Crystal record: GdYMn2Fe2Si4 (C222)

This crystal was modelled from YMnFeSi2 (I-4m2) by replacing 50% of the Y by Gd in an ordered pattern.

How was it computed?
We optimised the atoms and lattice with plane-wave PBEsol, keeping the symmetry. For comparison we relaxed it with the hybrid HSE06 and the machine-learned potential SevenNet-l3i5.

Computing times, on virtual CPUs of a shared AMD EPYC server
Method | k-points | One run
PBEsol | 6×7×7 | 3.4 min on 2 CPUs
r2SCAN | 6×7×7 | 3.3 min on 1 CPU
HSE06 | 6×7×7 | 1.9 min on 16 CPUs
SevenNet-l3i5 | n/a | under 1 s on 1 CPU
PBEsol+DMFT (w2dynamics) | 6×8×8 | not given
One run is the wall time to compute the 10-atom cell from scratch, at fixed geometry with those k-points, plus any analysis of its bands, orbitals and charges, which differs between methods. DMFT's k-points and times are for primitive cells, which can have fewer atoms, and one run covers its bands and all the iterations of its loop.

The formation energy's elemental references include antiferromagnetic fcc Mn. PBEsol: Without U the 4f levels lie too near the Fermi level. HSE06: An open 4f shell can settle in one of several states, which need not be the lowest. HSE06 tends to make a metal's bands too wide and its moments too large, so a GGA is often nearer to measurement. Bulk GdYMn2Fe2Si4 was computed with parallel spins. At its relaxed geometry under PBEsol, the lower of two antiparallel starts ends within 15 meV per magnetic atom, so the true order is left open.

Where are the atoms?
{"space_group": "C222 (No. 21)", "abc_angstrom": [5.447, 10.062, 5.446], "angles": [90, 90, 90], "sites": [["Si", "4g", 0, 0.3764, 0], ["Si", "4h", 0, 0.1236, 0.5], ["Mn", "4k", 0.25, 0.25, 0.2502], ["Fe", "4k", 0.25, 0.25, 0.7497], ["Gd", "2a", 0, 0, 0], ["Y", "2c", 0, 0.5, 0.5]]}

What does the calculation predict?
Method | Formation energy (eV/atom) | Spin moment per atom (μB) | Volume per atom (Å³) | Bulk modulus (GPa)
PBEsol | −0.704 | 1.25 | 14.92 | n/a
HSE06 | n/a | 2.03 | n/a | n/a
SevenNet-l3i5 | −0.665 | n/a | 15.55 | 129

It has no band gap in PBEsol, and the states at the Fermi level are mainly Fe d and Mn d. It has none in HSE06 either. Dynamical mean-field theory (PBEsol+DMFT in w2dynamics; U = 6.6 eV and J = 0.82 eV on Fe d; U = 6 eV and J = 0.76 eV on Mn d; no 4f states) describes the paramagnet at 600 K. Such results depend on U and J. The paramagnet is a bad metal, in which d electrons of Mn scatter too strongly to form quasiparticles, so it has no mass enhancement. It has unscreened d moments of up to 2.0 μB.

What is known of its stability?
At 0 K, PBEsol finds no imaginary vibration at the zone centre.